Relaxed structures: CdP2

One point defect at a time was put into CdP2: P vacancy (site 1 of 2); Cd vacancy; P interstitial. The perfect cell has 24 atoms. Its lattice was held, and the atoms relaxed.

CdP2 (Pna21), relaxed in PBEsol+D3(BJ) (SIESTA):
{"group": "Pna2_1", "cell": {"a": 9.765, "b": 5.311, "c": 5.086}, "sites": [["Cd", "4a", 0.1538, 0.1023, 0.2529], ["P", "4a", 0.0065, 0.734, 0.4028], ["P", "4a", 0.1225, 0.439, 0.597]]}

A neutral P vacancy (site 1 of 2) in CdP2 (Pna21), 24-atom cell, spin-polarized, relaxed in r2SCAN (VASP):
23
Lattice="0 5.4293 5.1933 0 -5.4293 5.1933 9.9364 0 0" pbc="T T T"
Cd 8.276 0.514 1.295
P 5.942 -0.05 2.166
P 0.053 1.403 3.081
Cd 6.519 -2.019 3.765
Cd 1.585 -0.576 3.897
Cd 6.64 3.503 4.01
P 8.734 -3.048 4.671
P 3.844 0.305 4.664
P 8.761 2.307 4.675
P 9.914 -1.552 5.705
P 4.898 -1.242 5.712
P 9.827 3.9 5.711
P 4.943 4.241 5.785
Cd 3.43 -3.289 6.341
Cd 3.473 2.134 6.444
Cd 8.448 0.468 6.494
P 1.198 -2.463 7.313
P 6.134 -0.317 7.277
P 1.183 3.007 7.261
P 5.054 1.248 8.313
P 0.064 1.471 8.306
Cd 1.492 -0.575 9.085
P 3.793 0.261 9.84

A neutral P vacancy (site 1 of 2) in CdP2 (Pna21), 24-atom cell, spin-polarized, relaxed in PBE (VASP):
23
Lattice="0 5.4773 5.2432 0 -5.4773 5.2432 10.0019 0 0" pbc="T T T"
Cd 8.325 0.518 1.325
P 5.971 -0.085 2.199
P 0.052 1.425 3.115
Cd 6.565 -2.064 3.801
Cd 1.615 -0.562 3.954
Cd 6.688 3.549 4.066
P 8.793 -3.084 4.725
P 3.924 0.32 4.652
P 8.825 2.335 4.734
P 4.938 -1.252 5.746
P 9.974 -1.558 5.752
P 9.9 3.94 5.777
P 4.963 4.263 5.849
Cd 3.417 -3.285 6.359
Cd 3.476 2.103 6.487
Cd 8.501 0.479 6.562
P 6.171 -0.333 7.346
P 1.199 3.045 7.348
P 1.194 -2.465 7.388
P 5.079 1.248 8.381
P 0.067 1.489 8.386
Cd 1.5 -0.574 9.183
P 3.822 0.266 9.942

A neutral P vacancy (site 1 of 2) in CdP2 (Pna21), 24-atom cell, spin-polarized, relaxed in PBEsol+D3(BJ) (SIESTA):
23
Lattice="0 5.3106 5.0863 0 -5.3106 5.0863 9.7651 0 0" pbc="T T T"
Cd 8.072 0.552 1.271
P 5.723 0.098 2.182
P 0.042 1.3 3.015
Cd 6.401 -1.943 3.693
Cd 1.632 -0.562 3.804
Cd 6.473 3.38 3.925
P 3.886 0.35 4.417
P 8.568 -2.95 4.579
P 8.55 2.209 4.59
P 0.07 -1.49 5.593
P 4.789 -1.257 5.581
P 9.585 3.856 5.596
P 4.823 4.158 5.676
Cd 3.376 2.058 6.233
Cd 3.528 -3.325 6.408
Cd 8.315 0.416 6.368
P 6.055 -0.336 7.117
P 1.179 2.958 7.098
P 1.263 -2.454 7.204
P 4.962 1.283 8.089
P 0.06 1.403 8.131
Cd 1.444 -0.584 8.916
P 3.677 0.3 9.61

A neutral Cd vacancy in CdP2 (Pna21), 24-atom cell, spin-polarized, relaxed in r2SCAN (VASP):
23
Lattice="0 5.4293 5.1933 0 -5.4293 5.1933 9.9364 0 0" pbc="T T T"
Cd 8.394 0.53 1.281
P 6.145 -0.324 2.116
P 4.989 1.214 3.093
P 0.075 1.506 3.054
Cd 1.565 -0.502 3.841
Cd 6.41 -2.198 3.915
Cd 6.472 3.243 3.867
P 8.73 -3.027 4.694
P 3.824 0.301 4.708
P 8.773 2.395 4.656
P 9.917 -1.508 5.69
P 9.878 3.939 5.698
P 4.898 4.23 5.685
P 4.813 -1.322 5.782
Cd 8.415 0.567 6.47
Cd 3.467 2.181 6.466
P 6.151 -0.37 7.229
P 1.191 -2.353 7.272
P 1.187 3.035 7.279
P 5.025 1.179 8.284
P 0.055 1.504 8.314
Cd 1.585 -0.501 9.116
P 3.82 0.403 9.924

A neutral Cd vacancy in CdP2 (Pna21), 24-atom cell, spin-polarized, relaxed in PBE (VASP) (doubtful):
23
Lattice="0 5.4773 5.2432 0 -5.4773 5.2432 10.0019 0 0" pbc="T T T"
Cd 8.461 0.553 1.313
P 6.168 -0.311 2.14
P 4.964 1.256 3.054
P 0.074 1.53 3.113
Cd 1.548 -0.489 3.929
Cd 6.517 3.269 3.886
Cd 6.451 -2.197 3.975
P 8.8 -3.045 4.75
P 3.875 0.347 4.739
P 8.816 2.416 4.734
P 4.937 4.264 5.725
P 9.991 -1.527 5.791
P 4.827 -1.313 5.826
P 9.934 3.981 5.759
Cd 3.469 2.212 6.529
Cd 8.508 0.556 6.553
P 1.286 -2.477 7.309
P 6.196 -0.372 7.282
P 1.192 3.087 7.369
P 5.05 1.182 8.352
P 0.076 1.525 8.407
Cd 1.568 -0.575 9.148
P 3.834 0.374 9.985

A neutral Cd vacancy in CdP2 (Pna21), 24-atom cell, spin-polarized, relaxed in PBEsol+D3(BJ) (SIESTA) (doubtful):
23
Lattice="0 5.3106 5.0863 0 -5.3106 5.0863 9.7651 0 0" pbc="T T T"
Cd 8.259 0.545 1.268
P 6.059 -0.35 2.084
P 4.7 1.274 2.702
P 0.099 1.442 3.02
Cd 6.326 3.099 3.65
Cd 1.507 -0.495 3.826
Cd 6.323 -2.104 3.913
P 3.751 0.417 4.518
P 8.545 2.319 4.569
P 8.592 -2.909 4.652
P 3.721 -4.889 4.795
P 4.886 4.036 5.537
P 4.621 -1.268 5.627
P 9.685 3.893 5.555
P 0.062 -1.429 5.7
Cd 8.29 0.534 6.385
Cd 3.375 2.137 6.354
P 1.436 -2.469 7.094
P 6.018 -0.319 7.055
P 1.171 2.994 7.149
P 4.906 1.207 8.184
P 0.078 1.424 8.19
Cd 1.607 -0.588 8.874

A neutral P interstitial in CdP2 (Pna21), 24-atom cell, spin-polarized, relaxed in r2SCAN (VASP):
25
Lattice="0 5.4293 5.1933 0 -5.4293 5.1933 9.9364 0 0" pbc="T T T"
Cd 8.318 0.622 1.164
P 6.099 -0.179 2.096
P 4.94 1.395 3.042
P 9.826 1.53 3.055
Cd 6.529 -2.122 3.687
Cd 1.392 -0.408 3.801
Cd 6.478 3.227 4.134
P 8.775 -3.022 4.559
P 3.6 0.507 4.602
P 8.74 2.395 4.749
P 4.229 -1.449 5.126
P 9.848 -1.479 5.634
P 9.85 3.983 5.696
P 4.867 4.21 5.812
P 5.968 -1.764 6.312
Cd 3.168 -3.487 6.394
Cd 8.619 0.582 6.536
Cd 3.458 2.15 6.537
P 1.073 -2.403 7.246
P 1.242 3.143 7.251
P 6.503 -0.186 7.666
P 5.029 1.227 8.33
P 0.244 1.561 8.307
Cd 1.511 -0.608 9.038
P 3.773 0.205 9.838

A neutral P interstitial in CdP2 (Pna21), 24-atom cell, spin-polarized, relaxed in PBE (VASP):
25
Lattice="0 5.4773 5.2432 0 -5.4773 5.2432 10.0019 0 0" pbc="T T T"
Cd 8.383 0.634 1.189
P 6.143 -0.187 2.109
P 4.986 1.411 3.064
P 9.909 1.549 3.083
Cd 6.558 -2.138 3.722
Cd 1.41 -0.418 3.835
Cd 6.53 3.273 4.18
P 8.817 -3.041 4.619
P 3.636 0.503 4.637
P 8.802 2.41 4.795
P 4.272 -1.477 5.15
P 9.914 -1.483 5.684
P 9.914 4.015 5.752
P 4.889 4.249 5.86
P 5.999 -1.813 6.391
Cd 3.202 -3.506 6.464
Cd 8.667 0.588 6.601
Cd 3.475 2.155 6.591
P 1.088 -2.406 7.317
P 1.244 3.165 7.325
P 6.537 -0.203 7.734
P 5.058 1.239 8.401
P 0.223 1.578 8.391
Cd 1.511 -0.602 9.134
P 3.792 0.223 9.935

A neutral P interstitial in CdP2 (Pna21), 24-atom cell, spin-polarized, relaxed in PBEsol+D3(BJ) (SIESTA):
25
Lattice="0 5.3106 5.0863 0 -5.3106 5.0863 9.7651 0 0" pbc="T T T"
Cd 8.161 0.622 1.106
P 6.015 -0.111 2.068
P 4.844 1.504 2.945
P 9.639 1.46 2.973
Cd 6.453 -2.026 3.573
Cd 1.409 -0.368 3.727
Cd 6.382 3.193 4.132
P 8.593 -2.954 4.454
P 3.567 0.507 4.524
P 8.569 2.318 4.677
P 4.159 -1.508 4.919
P 9.674 -1.383 5.492
P 9.675 3.943 5.573
P 4.763 4.085 5.758
Cd 3.048 -3.439 6.239
P 5.88 -1.91 6.196
Cd 8.433 0.571 6.433
Cd 3.38 2.061 6.434
P 1.06 -2.32 7.098
P 1.259 3.112 7.11
P 6.39 -0.254 7.502
P 0.259 1.498 8.129
P 4.964 1.229 8.16
Cd 1.495 -0.603 8.858
P 3.693 0.189 9.634
